Computed properties of IrMnO4 (Cmmm)

IrMnO4 was modelled from RuMnO4 (Cmmm; itself made from RuO2 by substitution) by replacing Ru by Ir.

Method
PBEsol: plane-wave DFT (VASP), gave the structure
PET-OMat-S: machine-learned potential, relaxed for itself

Computing times, on virtual CPUs of a shared server
Method | k-points | One run
PBEsol (VASP) | 8×8×13 | 2.5 min on 4 CPUs
rSCAN (VASP) | 8×8×13 | 6.1 min on 6 CPUs
PET-OMat-S | n/a | under 1 s on 1 CPU
One run is the wall time to compute the 6-atom cell from scratch, at fixed geometry with those k-points, plus any analysis of its bands, orbitals and charges, which differs between methods.

The density of states is a broadened average over interpolated bands, and can be 20% or more from the value at the Fermi level itself. PBEsol often misses the gap of magnetic compounds like this one. The formation energy's elemental references include antiferromagnetic fcc Mn. Bulk IrMnO4 was computed with parallel spins. At its relaxed geometry under PBEsol, one antiparallel start ends about 30 meV per magnetic atom lower, so the moment, gap and stability given are not the ground state's. The k-mesh alone can make changes of about 3% in the density of states, so its trend here is hardly resolved.

Properties
Property | Method and value
Formation energy (eV/atom) | PBEsol gives −1.304
Spin moment per atom (μB) | PBEsol gives 0.35
Volume per atom (Å³) | PBEsol gives 9.89, PET-OMat-S gives 11.17
Bulk modulus (GPa) | PET-OMat-S gives 123
Density of states at E_F (states/eV per atom) | PBEsol gives 0.53

It has no band gap in PBEsol, and the states at the Fermi level are mainly Mn d, Ir d and O p.

Stability
At 0 K, PET-OMat-S finds no imaginary vibration in a supercell of 48 atoms.

Structure
data_IrMnO4
_symmetry_space_group_name_H-M 'Cmmm'
_symmetry_Int_Tables_number 65
_cell_length_a 6.26
_cell_length_b 6.281
_cell_length_c 3.018
_cell_angle_alpha 90
_cell_angle_beta 90
_cell_angle_gamma 90
loop_
_atom_site_label
_atom_site_fract_x
_atom_site_fract_y
_atom_site_fract_z
O1 0 0.2017 0.5
O2 0.3113 0 0
Mn1 0 0.5 0.5
Ir1 0 0 0